Computed properties of Sc2GeSiO7 (Cm)

This crystal was derived from In2GeSiO7 (Cm; itself made from In2Ge2O7 by substitution) by replacing In by Sc.

Structure relaxed by PBE in a DFT program. Also run on that structure: the hybrid PBEsol0. Relaxed separately: the machine-learned potential MACE-MPA-0.

Computing times, on virtual CPUs of a shared Intel Xeon (Granite Rapids) server
Method | k-points | One run
PBE | 5×5×6 | 83 s on 1 CPU
r2SCAN | 5×5×6 | 55 s on 1 CPU
PBEsol0 | 3×3×3 | 99 s on 1 CPU
MACE-MPA-0 | n/a | under 1 s on 1 CPU
One run is the wall time to compute the 11-atom cell from scratch, at fixed geometry with those k-points, plus any analysis of its bands, orbitals and charges, which differs between methods.

The PBEsol0 k-mesh misses a band edge, which was reached by a step of 0.12 eV along the PBE bands.

The crystal is monoclinic (Cm). Its primitive cell in POSCAR format:
Sc2GeSiO7
1.0
3.2793 -4.3456 -0.012
3.2793 4.3456 -0.012
-1.059 0 4.7463
O Si Ge Sc
7 1 1 2
Direct
0.3876 0.0761 0.2122
0.9293 0.59 0.7966
0.59 0.9293 0.7966
0.0761 0.3876 0.2122
0.013 0.013 0.5218
0.4108 0.4108 0.7035
0.6028 0.6028 0.2533
0.2262 0.2262 0.4068
0.7633 0.7633 0.5968
0.31 0.6911 0.0001
0.6911 0.31 0.0001

Sc has 6 O at 2.06 to 2.25 Å; Si has 4 O at 1.62 to 1.67 Å; Ge has 4 O at 1.75 to 1.77 Å.

Property | Method and value
Band gap (eV) | PBE gives 4.39, PBEsol0 gives 7.10
Formation energy (eV/atom) | PBE gives −2.827, MACE-MPA-0 gives −3.017
Volume per atom (Å³) | PBE gives 12.29, MACE-MPA-0 gives 12.35
Harmonic-mean electron mass (m_e) | PBE gives 2.386

In PBE the gap is indirect; the valence edge is mainly O p; the conduction edge is mainly Sc d.

At 0 K, MACE-MPA-0 finds no imaginary vibration at the zone centre.